Relaxed structures: TiSnO4

Films of TiSnO4 with (100) faces were cut to different thicknesses. Each has the bulk's composition, and bare surfaces. Indices refer to the conventional cell of the ordered crystal (Pmn21). On the tetragonal axes of the simpler crystal in which Ti and Sn aren't told apart, (100) is of the type {001}. The in-plane lattice was held at the bulk's, and all atoms relaxed.

TiSnO4 (Pmn21), relaxed in PBEsol (Quantum ESPRESSO):
{"group": "Pmn2_1", "cell": {"a": 3.074, "b": 9.388, "c": 4.683}, "sites": [["O", "2a", 0, 0.0256, 0.6944], ["O", "2a", 0, 0.2116, 0.3163], ["O", "2a", 0, 0.5287, 0.6953], ["O", "2a", 0, 0.7337, 0.295], ["Sn", "2a", 0, 0.3679, 0.9996], ["Ti", "2a", 0, 0.8825, 0.9994]]}

The (100) surface of TiSnO4 (Pmn21), 4.6 Å film, relaxed in PBEsol (Quantum ESPRESSO):
18
Lattice="9.3878 0 0 0 4.6833 0 0 0 16.0769" pbc="T T F"
O 2.097 1.176 6.137
O 4.958 3.325 6.35
O 7.013 1.397 6.544
Sn 3.48 4.611 6.512
O 0.118 3.314 6.634
Ti 8.241 0.122 6.686
O 4.457 0.906 8.038
O 9.195 0.913 8.038
Sn 5.797 2.406 8.038
Ti 0.975 2.57 8.038
O 2.576 3.54 8.038
O 7.326 3.925 8.038
Ti 8.241 0.122 9.391
O 0.118 3.314 9.443
O 7.013 1.397 9.532
Sn 3.48 4.611 9.565
O 4.958 3.325 9.727
O 2.097 1.176 9.94

The (100) surface of TiSnO4 (Pmn21), 6.2 Å film, relaxed in PBEsol (Quantum ESPRESSO):
24
Lattice="9.3878 0 0 0 4.6833 0 0 0 17.6153" pbc="T T F"
O 4.787 3.306 6.229
O 6.983 1.261 6.409
O 2.11 1.365 6.393
O 0.188 3.399 6.512
Sn 3.453 4.649 6.745
Ti 8.246 0.055 6.976
Ti 1.133 2.389 7.643
Sn 5.875 2.34 7.717
O 9.192 1.003 8.148
O 7.306 3.754 8.123
O 4.472 0.915 8.16
O 2.489 3.663 8.169
O 6.899 1.322 9.447
O 2.082 1.413 9.493
O 0.196 3.345 9.468
O 4.915 3.256 9.455
Sn 3.513 4.681 9.898
Ti 8.255 0.047 9.973
Ti 1.142 2.397 10.639
Sn 5.935 2.307 10.87
O 9.2 1.057 11.104
O 2.405 3.603 11.206
O 7.278 3.707 11.222
O 4.601 0.964 11.386

The (100) surface of TiSnO4 (Pmn21), 7.7 Å film, relaxed in PBEsol (Quantum ESPRESSO):
30
Lattice="9.3878 0 0 0 4.6833 0 0 0 19.1538" pbc="T T F"
O 4.825 3.306 6.223
O 2.015 1.301 6.425
O 7.032 1.334 6.492
Sn 3.418 4.646 6.548
O 0.196 3.337 6.688
Ti 8.335 0.079 6.824
Sn 5.848 2.385 7.833
O 4.496 0.888 7.989
Ti 1.141 2.415 8.012
O 2.603 3.625 8.08
O 7.331 3.836 8.063
O 9.131 0.916 8.185
Sn 3.51 0.029 9.577
Ti 8.076 0.102 9.577
O 2.033 1.418 9.577
O 6.81 1.43 9.577
O 0.296 3.202 9.577
O 5.003 3.252 9.577
O 9.131 0.916 10.969
Ti 1.141 2.415 11.141
O 2.603 3.625 11.074
O 7.331 3.836 11.091
O 4.496 0.888 11.164
Sn 5.848 2.385 11.321
Ti 8.335 0.079 12.33
O 0.196 3.337 12.466
Sn 3.418 4.646 12.605
O 2.015 1.301 12.729
O 7.032 1.334 12.662
O 4.825 3.306 12.93

The (100) surface of TiSnO4 (Pmn21), 9.2 Å film, relaxed in PBEsol (Quantum ESPRESSO):
36
Lattice="9.3878 0 0 0 4.6833 0 0 0 20.6922" pbc="T T F"
O 4.805 3.281 6.211
O 2.077 1.349 6.405
O 6.994 1.296 6.429
O 0.189 3.372 6.564
Sn 3.455 4.639 6.625
Ti 8.251 0.064 6.941
Ti 1.124 2.372 7.722
Sn 5.886 2.342 7.786
O 4.46 0.897 8.061
O 2.509 3.672 8.1
O 7.322 3.795 8.12
O 9.175 0.984 8.157
O 6.85 1.377 9.489
O 2.047 1.457 9.546
O 4.935 3.217 9.464
O 0.244 3.311 9.538
Sn 3.483 4.666 9.684
Ti 8.24 0.059 9.874
Ti 1.148 2.401 10.819
Sn 5.905 2.324 11.008
O 7.34 3.799 11.146
O 4.453 0.876 11.228
O 9.143 0.97 11.155
O 2.538 3.718 11.204
O 0.213 3.325 12.535
O 6.879 1.33 12.592
O 2.066 1.453 12.572
O 4.928 3.239 12.631
Sn 3.502 0 12.906
Ti 8.264 0.031 12.97
Ti 1.137 2.406 13.751
O 9.198 1.03 14.128
Sn 5.933 2.297 14.067
O 2.393 3.638 14.263
O 7.311 3.691 14.287
O 4.583 0.94 14.482
